Co3NiHf4 (Im-3m)

Co3NiHf4 was built from CoFe (Pm-3m) by replacing 25% of the Co by Ni in an ordered pattern, then replacing Fe by Hf.

The DFT code relaxed the cell in PBE, with the DFT code's soft PAW datasets, plane waves to 420 eV, Gaussian smearing of 0.1 eV. A copy was also relaxed with the machine-learned potential PET-OMat-S.

Computing times, on virtual CPUs of a shared Intel Xeon (Granite Rapids) server
Method | k-points | One run
PBE | 10×10×10 | 3.5 min on 2 CPUs
PET-OMat-S | n/a | under 1 s on 1 CPU
One run is the wall time to compute the 8-atom cell from scratch, at fixed geometry with those k-points, plus any analysis of its bands, orbitals and charges, which differs between methods.

The density of states is a broadened average over interpolated bands, and can be 20% or more from the value at the Fermi level itself. Bulk Co3NiHf4 was computed with parallel spins. At its relaxed geometry under PBE, the lower of two antiparallel starts ends within 15 meV per magnetic atom, so the true order is left open.

The crystal is cubic (Im-3m). Its primitive cell in JSON:
{"lattice_angstrom": [[-3.1703, 4.4835, 0.0], [3.1703, 0.0, 4.4835], [3.1703, 0.0, -4.4835]], "species": ["Hf", "Hf", "Hf", "Hf", "Ni", "Co", "Co", "Co"], "fractional": [[0.0, 0.0, 0.0], [0.5, 0.0, 0.5], [0.0, 0.5, 0.5], [0.5, 0.5, 0.0], [0.5, 0.5, 0.5], [0.0, 0.5, 0.0], [0.5, 0.0, 0.0], [0.0, 0.0, 0.5]]}

Formation energy (eV/atom): PBE gives −0.384, PET-OMat-S gives −0.398
Spin moment per atom (μB): PBE gives 0.30
Volume per atom (Å³): PBE gives 15.93, PET-OMat-S gives 15.74
Bulk modulus (GPa): PET-OMat-S gives 147
Density of states at E_F (states/eV per atom): PBE gives 0.85

It has no band gap in PBE, and the states at the Fermi level are mainly Hf d and Co d.

At 0 K, PET-OMat-S finds no imaginary vibration in a supercell of 64 atoms.